Relaxed structures: Mg3AuN

In Mg3AuN, one N atom in 8 was replaced by O, Cl or Se. All runs used one cell of 40 atoms, in which the atoms and the lattice relaxed.

Mg3AuN (Pm-3m), relaxed in HSEsol:
{"group": "Pm-3m", "cell": {"a": 4.212}, "sites": [["Au", "1a", 0, 0, 0], ["Mg", "3c", 0, 0.5, 0.5], ["N", "1b", 0.5, 0.5, 0.5]]}

Mg3AuN (Pm-3m), relaxed in HSE06:
{"group": "Pm-3m", "cell": {"a": 4.24}, "sites": [["Au", "1a", 0, 0, 0], ["Mg", "3c", 0, 0.5, 0.5], ["N", "1b", 0.5, 0.5, 0.5]]}

O substituting for N in Mg3AuN (Pm-3m), 1 in 8, relaxed in r2SCAN:
{"group": "Pm-3m", "cell": {"a": 8.446}, "sites": [["Au", "8g", 0.2468, 0.2468, 0.2468], ["Mg", "6e", 0, 0, 0.2515], ["Mg", "6f", 0.251, 0.5, 0.5], ["Mg", "12h", 0, 0.25, 0.5], ["N", "1b", 0.5, 0.5, 0.5], ["N", "3c", 0, 0.5, 0.5], ["N", "3d", 0, 0, 0.5], ["O", "1a", 0, 0, 0]]}

O substituting for N in Mg3AuN (Pm-3m), 1 in 8, relaxed in PBEsol:
{"group": "Pm-3m", "cell": {"a": 8.446}, "sites": [["Au", "8g", 0.2471, 0.2471, 0.2471], ["Mg", "6e", 0, 0, 0.2516], ["Mg", "6f", 0.2507, 0.5, 0.5], ["Mg", "12h", 0, 0.25, 0.5], ["N", "1b", 0.5, 0.5, 0.5], ["N", "3c", 0, 0.5, 0.5], ["N", "3d", 0, 0, 0.5], ["O", "1a", 0, 0, 0]]}

O substituting for N in Mg3AuN (Pm-3m), 1 in 8, relaxed in HSE06:
{"group": "Pm-3m", "cell": {"a": 8.472}, "sites": [["Au", "8g", 0.2468, 0.2468, 0.2468], ["Mg", "6e", 0, 0, 0.2515], ["Mg", "6f", 0.2512, 0.5, 0.5], ["Mg", "12h", 0, 0.2501, 0.5], ["N", "1b", 0.5, 0.5, 0.5], ["N", "3c", 0, 0.5, 0.5], ["N", "3d", 0, 0, 0.5], ["O", "1a", 0, 0, 0]]}

Cl substituting for N in Mg3AuN (Pm-3m), 1 in 8, relaxed in r2SCAN:
40
Lattice="8.7376 -0.0003 0.0001 -0.0003 8.5192 -0.0002 0.0001 -0.0002 8.5187" pbc="T T T"
Au 4.448 0.028 0.031
Au 8.647 0.029 0.032
Au 4.448 4.237 0.032
Au 8.646 4.238 0.031
Mg 2.178 8.291 1.583
Cl 2.179 2.133 2.136
Mg 4.577 2.132 2.134
N 6.548 2.132 2.135
Mg 8.518 2.131 2.136
Mg 6.548 4.285 2.106
N 2.178 6.392 2.136
Mg 4.382 6.392 2.135
N 6.547 6.392 2.135
Mg 8.712 6.392 2.136
Mg 6.547 8.498 2.165
Mg 2.178 4.493 2.689
Au 4.449 0.028 4.239
Au 8.647 0.027 4.24
Au 4.448 4.236 4.24
Au 8.645 4.236 4.24
Mg 6.547 2.162 4.289
Mg 6.547 6.368 4.276
Mg 2.179 6.867 4.295
Mg 2.18 1.578 4.496
Mg 2.178 4.292 5.92
N 2.179 2.132 6.395
Mg 4.382 2.132 6.396
N 6.547 2.132 6.395
Mg 8.712 2.132 6.394
Mg 6.547 4.273 6.419
N 2.178 6.392 6.395
Mg 4.364 6.392 6.395
N 6.547 6.392 6.395
Mg 8.73 6.392 6.395
Mg 6.547 8.511 6.371
Mg 2.178 8.492 6.87
Mg 2.178 2.686 8.293
Mg 6.549 2.103 8.501
Mg 2.179 5.917 8.495
Mg 6.547 6.416 8.514

Cl substituting for N in Mg3AuN (Pm-3m), 1 in 8, relaxed in PBEsol:
40
Lattice="8.7403 -0.0006 -0.0008 -0.0006 8.5154 -0.0006 -0.0008 -0.0006 8.5144" pbc="T T T"
Au 4.461 0.027 0.028
Au 8.637 0.029 0.028
Au 4.461 4.237 0.032
Au 8.637 4.239 0.029
Mg 2.179 8.289 1.559
Cl 2.179 2.132 2.136
Mg 4.572 2.13 2.129
N 6.549 2.131 2.133
Mg 8.525 2.13 2.14
Mg 6.55 4.283 2.108
N 2.179 6.389 2.133
Mg 4.382 6.388 2.133
N 6.549 6.389 2.133
Mg 8.716 6.389 2.132
Mg 6.549 8.494 2.158
Mg 2.177 4.49 2.71
Au 4.463 0.024 4.235
Au 8.638 0.025 4.238
Au 4.461 4.235 4.239
Au 8.635 4.234 4.24
Mg 6.545 2.157 4.286
Mg 6.549 6.367 4.271
Mg 2.179 6.882 4.29
Mg 2.181 1.553 4.493
Mg 2.178 4.288 5.896
N 2.179 2.131 6.392
Mg 4.381 2.131 6.395
N 6.548 2.131 6.392
Mg 8.716 2.131 6.389
Mg 6.548 4.269 6.413
N 2.178 6.389 6.391
Mg 4.363 6.389 6.39
N 6.548 6.389 6.39
Mg 8.734 6.388 6.39
Mg 6.548 8.508 6.369
Mg 2.176 8.49 6.885
Mg 2.178 2.708 8.292
Mg 6.553 2.106 8.497
Mg 2.179 5.895 8.492
Mg 6.548 6.41 8.51

Cl substituting for N in Mg3AuN (Pm-3m), 1 in 8, relaxed in HSE06:
40
Lattice="8.7732 -0.0006 0.0006 -0.0006 8.5446 0.0001 0.0006 0.0001 8.5442" pbc="T T T"
Au 4.462 0.03 0.032
Au 8.686 0.031 0.033
Au 4.46 4.248 0.035
Au 8.686 4.248 0.034
Mg 2.187 8.313 1.607
Cl 2.188 2.139 2.142
Mg 4.601 2.138 2.144
N 6.574 2.138 2.143
Mg 8.547 2.138 2.142
Mg 6.574 4.3 2.117
N 2.187 6.411 2.142
Mg 4.402 6.411 2.143
N 6.574 6.411 2.142
Mg 8.746 6.41 2.142
Mg 6.574 8.522 2.168
Mg 2.187 4.509 2.678
Au 4.462 0.029 4.25
Au 8.688 0.029 4.25
Mg 6.574 2.165 4.304
Au 4.462 4.246 4.253
Au 8.686 4.247 4.253
Mg 6.574 6.395 4.292
Mg 2.187 6.871 4.312
Mg 2.19 1.603 4.513
Mg 2.188 4.308 5.954
N 2.188 2.139 6.414
Mg 4.403 2.139 6.416
N 6.574 2.139 6.415
Mg 8.746 2.138 6.413
Mg 6.574 4.288 6.431
N 2.187 6.411 6.414
Mg 4.384 6.411 6.414
N 6.574 6.411 6.414
Mg 8.764 6.411 6.415
Mg 6.574 8.534 6.398
Mg 2.187 8.514 6.875
Mg 2.185 2.674 8.316
Mg 6.575 2.112 8.526
Mg 2.188 5.951 8.517
Mg 6.574 6.427 8.538

Se substituting for N in Mg3AuN (Pm-3m), 1 in 8, relaxed in r2SCAN:
40
Lattice="8.5826 -0.0078 0.0456 -0.0079 8.6344 -0.0555 0.0457 -0.0555 8.6714" pbc="T T T"
Mg 6.421 6.46 -0.002
Mg 4.557 2.721 1.896
Mg 1.56 4.556 2.103
N 2.149 6.462 2.134
Mg 8.548 6.892 2.139
Mg 6.004 8.581 2.111
Se 2.153 2.144 2.161
N 6.444 2.141 2.185
Mg 6.876 4.336 2.203
Mg 4.333 6.024 2.174
N 6.44 6.458 2.157
Mg 2.739 8.367 2.165
Mg 8.331 1.563 2.474
Mg 2.141 6.432 4.325
Mg 6.459 6.457 4.316
Mg 6.172 2.123 4.379
Au 4.358 4.318 4.399
Au 8.575 4.351 4.433
Au 4.332 8.502 4.43
Au 8.575 8.487 4.472
Mg 2.678 2.096 4.574
Mg 8.579 2.146 6.19
Mg 6.483 -0.042 6.542
N 2.175 2.117 6.497
N 6.467 2.113 6.52
Mg 2.205 4.302 6.473
Mg 6.451 4.269 6.499
N 2.172 6.434 6.47
Mg 4.317 6.446 6.459
N 6.463 6.431 6.493
Mg 8.609 6.415 6.526
Mg 2.139 8.566 6.466
Mg 4.354 2.081 6.85
Mg 1.672 2.139 8.42
Au 4.351 4.374 8.513
Au 8.594 4.359 8.555
Mg 2.202 6.436 8.615
Au 4.352 8.509 8.552
Au 8.568 8.543 8.587
Mg 6.761 2.104 8.662

Se substituting for N in Mg3AuN (Pm-3m), 1 in 8, relaxed in PBEsol:
40
Lattice="8.5627 -0.0074 0.0466 -0.0074 8.634 -0.0632 0.0466 -0.0632 8.6769" pbc="T T T"
Mg 6.403 6.461 -0.008
Mg 4.543 2.728 1.882
Mg 1.556 4.551 2.09
N 2.144 6.46 2.13
Mg 8.532 6.904 2.138
Mg 5.973 8.582 2.105
Se 2.147 2.143 2.161
N 6.429 2.139 2.185
Mg 6.878 4.33 2.201
Mg 4.32 6.008 2.168
N 6.426 6.456 2.153
Mg 2.733 8.369 2.17
Mg 8.315 1.551 2.49
Mg 2.139 6.421 4.32
Mg 6.449 6.451 4.315
Mg 6.144 2.12 4.378
Au 4.344 4.317 4.397
Au 8.564 4.339 4.434
Au 4.326 8.494 4.436
Au 8.573 8.476 4.476
Mg 2.668 2.091 4.571
Mg 8.563 2.138 6.182
Mg 6.471 -0.049 6.548
N 2.171 2.111 6.5
N 6.453 2.108 6.523
Mg 2.198 4.295 6.473
Mg 6.435 4.264 6.498
N 2.168 6.428 6.469
Mg 4.31 6.441 6.46
N 6.449 6.425 6.492
Mg 8.589 6.409 6.524
Mg 2.139 8.562 6.464
Mg 4.342 2.077 6.863
Mg 1.675 2.133 8.428
Au 4.326 4.373 8.507
Au 8.572 4.356 8.548
Au 4.335 8.51 8.55
Mg 2.197 6.436 8.616
Au 8.554 8.532 8.585
Mg 6.761 2.096 8.668

Se substituting for N in Mg3AuN (Pm-3m), 1 in 8, relaxed in HSEsol:
40
Lattice="8.5221 0.0008 0.0165 0.0007 8.5252 -0.0147 0.0156 -0.0135 8.7312" pbc="T T T"
Mg 6.388 6.392 0.014
Mg 4.515 2.74 2.127
Mg 8.271 1.521 2.247
Se 2.132 2.131 2.18
N 6.393 2.131 2.188
Mg 6.861 4.299 2.193
Mg 1.524 4.515 2.158
Mg 4.301 5.926 2.186
N 2.133 6.393 2.172
N 6.394 6.393 2.181
Mg 8.487 6.861 2.175
Mg 2.741 8.272 2.188
Mg 5.926 8.487 2.169
Mg 6.399 6.394 4.347
Mg 6.335 2.124 4.391
Mg 2.131 6.381 4.376
Au 4.289 4.255 4.478
Au 8.527 4.271 4.485
Au 4.273 8.496 4.486
Au 8.518 8.506 4.492
Mg 2.274 2.121 4.596
N 2.14 2.124 6.545
Mg 8.502 2.151 6.477
Mg 2.167 4.284 6.542
Mg 6.388 4.255 6.547
N 2.14 6.386 6.538
Mg 4.272 6.4 6.536
N 6.402 6.386 6.546
Mg 2.115 8.488 6.534
Mg 6.415 -0.008 6.559
Mg 4.3 2.097 6.63
N 6.401 2.124 6.553
Mg 8.532 6.373 6.557
Mg 2.004 2.126 8.495
Au 8.513 -0.008 8.628
Au 4.286 4.268 8.599
Au 8.531 4.276 8.606
Au 4.276 8.502 8.607
Mg 6.467 2.123 8.715
Mg 2.151 6.392 8.7

Se substituting for N in Mg3AuN (Pm-3m), 1 in 8, relaxed in HSE06:
40
Lattice="8.5818 0 0.0211 -0.0001 8.5876 -0.0188 0.0203 -0.0176 8.7858" pbc="T T T"
Mg 6.433 6.437 0.015
Mg 4.551 2.756 2.126
Se 2.147 2.145 2.194
N 6.439 2.145 2.204
Mg 6.907 4.331 2.21
Mg 1.539 4.55 2.167
Mg 4.333 5.971 2.201
N 2.148 6.439 2.184
N 6.439 6.438 2.195
Mg 8.544 6.906 2.188
Mg 2.757 8.328 2.202
Mg 5.97 8.546 2.179
Mg 8.326 1.533 2.281
Mg 6.363 2.137 4.422
Mg 2.146 6.425 4.402
Mg 6.445 6.44 4.374
Au 4.324 4.285 4.501
Au 8.586 4.304 4.511
Au 4.306 8.549 4.511
Au 8.578 8.558 4.52
Mg 2.333 2.128 4.629
Mg 8.563 2.163 6.498
Mg 6.463 -0.012 6.604
N 2.158 2.136 6.586
N 6.449 2.136 6.597
Mg 2.185 4.313 6.58
Mg 6.436 4.283 6.59
N 2.158 6.43 6.577
Mg 4.305 6.442 6.574
N 6.449 6.429 6.587
Mg 8.594 6.416 6.601
Mg 2.132 8.546 6.574
Mg 4.336 2.108 6.696
Mg 1.985 2.142 8.544
Au 8.574 -0.013 8.692
Au 4.321 4.301 8.654
Au 8.593 4.309 8.664
Au 4.312 8.555 8.664
Mg 6.535 2.135 8.771
Mg 2.171 6.434 8.752
